ScAuAl (F-43m)

ScAuAl was modelled from LuAuSn (F-43m) by replacing Sn by Al, then replacing Lu by Sc.

How was it computed?
VASP relaxed the cell in PBE, with PBE PAW potentials (Al, Sc_sv, Au), a 500 eV cutoff, Gaussian smearing of 0.1 eV. A copy was also relaxed with the machine-learned potential MACE-MPA-0 and r2SCAN (VASP).

Computing times, on virtual CPUs of a shared server
Method | k-points | Work | Runs | Total CPU time
PBE (VASP) | 10×10×10 | 6 cells of 3 atoms, relaxed, with phonons | 65 | 8.4 h
r2SCAN (VASP) | 10×10×10 | 6 cells of 3 atoms, relaxed, some with phonons | 35 | 19 h
MACE-MPA-0 | n/a | 6 cells of 3 atoms, relaxed, some with phonons and elastic constants | 80 | 0.9 min
This crystal was computed as one of a series. A total includes any relaxation, mostly from another method's geometry, and further runs for band edges, spin states, other properties or references, whose cells and meshes can differ.

The density of states is a broadened average over interpolated bands, and can be 20% or more from the value at the Fermi level itself. The Fermi velocity is from interpolated bands, which at times puts it 10 to 20% too low.

Where are the atoms?
data_ScAuAl
_symmetry_space_group_name_H-M 'F-43m'
_symmetry_Int_Tables_number 216
_cell_length_a 6.337
_cell_length_b 6.337
_cell_length_c 6.337
_cell_angle_alpha 90
_cell_angle_beta 90
_cell_angle_gamma 90
loop_
_atom_site_label
_atom_site_fract_x
_atom_site_fract_y
_atom_site_fract_z
Al1 0 0 0
Sc1 0 0 0.5
Au1 0.25 0.25 0.75

What is known of its stability?
At 0 K, PBE finds no imaginary vibration at the zone centre.

What does the calculation predict?
Property | Method and value
Formation energy (eV/atom) | PBE gives −0.604, MACE-MPA-0 gives −0.590
Volume per atom (Å³) | PBE gives 21.20, MACE-MPA-0 gives 21.22, r2SCAN gives 20.89
Bulk modulus (GPa) | MACE-MPA-0 gives 68
Density of states at E_F (states/eV per atom) | PBE gives 1.28, r2SCAN gives 1.14
Highest phonon at Γ (cm⁻¹) | PBE gives 240, MACE-MPA-0 gives 214, r2SCAN gives 253
Mean Fermi velocity (10⁵ m/s) | PBE gives 2.2, r2SCAN gives 2.5

It has no band gap in PBE, and the states at the Fermi level are mainly Sc d and Au p.